Relaxed structures: Sr2ZrBiO6

A uniaxial stress strained Sr2ZrBiO6 along [010]. Positive strain is tensile. Indices refer to the conventional cell of the ordered crystal (P21/c). The atoms and the rest of the lattice relaxed, so that the only stress is the imposed one.

Sr2ZrBiO6 (P21/c), -0.75% uniaxial strain along [010], relaxed in r2SCAN (VASP):
{"group": "P2_1/c", "cell": {"a": 5.898, "b": 5.955, "c": 10.24, "beta": 125.07}, "sites": [["Bi", "2a", 0, 0, 0], ["O", "4e", 0.1681, 0.53, 0.7587], ["O", "4e", 0.261, 0.1987, 0.5467], ["O", "4e", 0.3531, 0.714, 0.5494], ["Sr", "4e", 0.2596, 0.542, 0.2498], ["Zr", "2d", 0.5, 0, 0.5]]}

Sr2ZrBiO6 (P21/c), -0.75% uniaxial strain along [010], relaxed in PBEsol (VASP):
{"group": "P2_1/c", "cell": {"a": 5.866, "b": 5.937, "c": 10.188, "beta": 125.04}, "sites": [["Bi", "2a", 0, 0, 0], ["O", "4e", 0.1652, 0.5322, 0.7591], ["O", "4e", 0.2626, 0.1979, 0.5484], ["O", "4e", 0.3562, 0.7141, 0.5517], ["Sr", "4e", 0.2606, 0.5438, 0.2497], ["Zr", "2d", 0.5, 0, 0.5]]}

Sr2ZrBiO6 (P21/c), +0.75% uniaxial strain along [010], relaxed in r2SCAN (VASP):
{"group": "P2_1/c", "cell": {"a": 5.861, "b": 6.045, "c": 10.206, "beta": 125.02}, "sites": [["Bi", "2a", 0, 0, 0], ["O", "4e", 0.1672, 0.5321, 0.7586], ["O", "4e", 0.2596, 0.1985, 0.5464], ["O", "4e", 0.3542, 0.7155, 0.5502], ["Sr", "4e", 0.261, 0.5456, 0.2495], ["Zr", "2d", 0.5, 0, 0.5]]}

Sr2ZrBiO6 (P21/c), +0.75% uniaxial strain along [010], relaxed in PBEsol (VASP):
{"group": "P2_1/c", "cell": {"a": 5.828, "b": 6.027, "c": 10.154, "beta": 124.99}, "sites": [["Bi", "2a", 0, 0, 0], ["O", "4e", 0.1644, 0.5343, 0.759], ["O", "4e", 0.2607, 0.1975, 0.5479], ["O", "4e", 0.3575, 0.7154, 0.5524], ["Sr", "4e", 0.2618, 0.5474, 0.2493], ["Zr", "2d", 0.5, 0, 0.5]]}

Sr2ZrBiO6 (P21/c), +1.5% uniaxial strain along [010], relaxed in r2SCAN (VASP):
{"group": "P2_1/c", "cell": {"a": 5.843, "b": 6.09, "c": 10.188, "beta": 124.99}, "sites": [["Bi", "2a", 0, 0, 0], ["O", "4e", 0.1664, 0.6982, 0.9539], ["O", "4e", 0.2538, 0.216, 0.9495], ["O", "4e", 0.3502, 0.533, 0.7586], ["Sr", "4e", 0.237, 0.5474, 0.2493], ["Zr", "2d", 0.5, 0, 0.5]]}

Sr2ZrBiO6 (P21/c), +1.5% uniaxial strain along [010], relaxed in PBEsol (VASP):
{"group": "P2_1/c", "cell": {"a": 5.81, "b": 6.072, "c": 10.138, "beta": 124.96}, "sites": [["Bi", "2a", 0, 0, 0], ["O", "4e", 0.1645, 0.6972, 0.9524], ["O", "4e", 0.2529, 0.2159, 0.9474], ["O", "4e", 0.3538, 0.5351, 0.759], ["Sr", "4e", 0.2359, 0.5492, 0.2491], ["Zr", "2d", 0.5, 0, 0.5]]}

Sr2ZrBiO6 (P21/c), +1.5% uniaxial strain along [010], other dimensions held, relaxed in r2SCAN (VASP):
{"group": "P2_1/c", "cell": {"a": 5.879, "b": 6.09, "c": 10.222, "beta": 125.04}, "sites": [["Bi", "2a", 0, 0, 0], ["O", "4e", 0.1675, 0.5326, 0.7587], ["O", "4e", 0.2601, 0.199, 0.5461], ["O", "4e", 0.3535, 0.7166, 0.5502], ["Sr", "4e", 0.2612, 0.546, 0.2494], ["Zr", "2d", 0.5, 0, 0.5]]}

Sr2ZrBiO6 (P21/c), +1.5% uniaxial strain along [010], other dimensions held, relaxed in PBEsol (VASP):
{"group": "P2_1/c", "cell": {"a": 5.847, "b": 6.072, "c": 10.171, "beta": 125.02}, "sites": [["Bi", "2a", 0, 0, 0], ["O", "4e", 0.1646, 0.5348, 0.7591], ["O", "4e", 0.2614, 0.1982, 0.5476], ["O", "4e", 0.3567, 0.7168, 0.5525], ["Sr", "4e", 0.2621, 0.5477, 0.2492], ["Zr", "2d", 0.5, 0, 0.5]]}
